Relaxed structures: Mg2GeO2S2

In Mg2GeO2S2, every S atom was replaced by Se or Te. Each began in the structure of Mg2GeO2S2, and the atoms and the lattice relaxed within its symmetry.

Mg2GeO2Se2 (Cm), held on the lattice of Mg2GeO2S2, relaxed in PBEsol (VASP):
{"group": "Cm", "cell": {"a": 11.595, "b": 6.701, "c": 5.453, "beta": 91.65}, "sites": [["Ge", "2a", 0.1699, 0.5, 0.9391], ["Ge", "2a", 0.3253, 0, 0.1057], ["Mg", "2a", 0.0271, 0.5, 0.4093], ["Mg", "2a", 0.4406, 0.5, 0.0314], ["Mg", "4b", 0.2736, 0.2875, 0.4934], ["O", "2a", 0.1958, 0.5, 0.2731], ["O", "2a", 0.3088, 0.5, 0.7767], ["O", "4b", 0.4024, 0.2149, 0.2429], ["Se", "2a", 0.1455, 0, 0.2733], ["Se", "2a", 0.36, 0, 0.7107], ["Se", "4b", 0.0876, 0.2259, 0.7541]]}
